Crystal record: VMoN2 (Imm2)

VMoN2 was modelled from VWN2 (Imm2; itself made from WN by substitution) by replacing W by Mo.

Method
We optimised the atoms and lattice with plane-wave PBEsol, keeping the symmetry. For comparison we relaxed it with the machine-learned potential PET-OMat-S.

Computing times, on virtual CPUs of a shared Intel Xeon (Granite Rapids) server
Method | k-points | One run
PBEsol | 14×14×14 | 2.3 min on 1 CPU
r2SCAN | 14×14×14 | 2.7 min on 2 CPUs
PET-OMat-S | n/a | under 1 s on 1 CPU
One run is the wall time to compute the 4-atom cell from scratch, at fixed geometry with those k-points, plus any analysis of its bands, orbitals and charges, which differs between methods.

The plasma energy is the unscreened one, from the bands' slopes on the Fermi surface, which was sampled on a fine grid of its own, and not on the k-mesh. It is not the plasmon's energy, which is shifted by transitions between bands. Among metals that have been measured, Drude fits to optical data mostly come within 10% of such values for simple and noble metals. They are up to about 40% lower for transition metals and their compounds, and lower still for strongly correlated ones. The mean over directions is a root mean square. The resistivity is only the part that phonons cause in a perfect, ordered crystal, by the Boltzmann equation with harmonic phonons and no thermal expansion. In tests, half of 39 compounds measured 1.2 to 2 times PBEsol's, in part from their defects. A third measured more, carbides often several times as much, and a few somewhat less. The mean over directions is the inverse of the mean conductivity, and is near a polycrystal's value.

Structure
The crystal is orthorhombic (Imm2). Its primitive cell in fractional coordinates:
a, b, c = 3.892, 3.892, 3.892 Å; α, β, γ = 137.98°, 91.43°, 103.43°
N 0.414 0.6664 0.7475
N 0.9189 0.6664 0.2525
V 0.9997 0.9997 0
Mo 0.5008 0.0008 0.5

Stability
At 0 K, PBEsol finds no imaginary vibration in a supercell of 108 atoms.

Properties
Property | PBEsol | PET-OMat-S
Formation energy (eV/atom) | −0.975 | −0.870
Volume per atom (Å³) | 9.14 | 9.40
Resistivity from phonons at 300 K (mean over directions), in μΩ cm | 12.4 | n/a
Drude plasma energy (mean over directions), in eV | 4.99 | n/a

It has no band gap in PBEsol, and the states at the Fermi level are mainly V d and Mo d.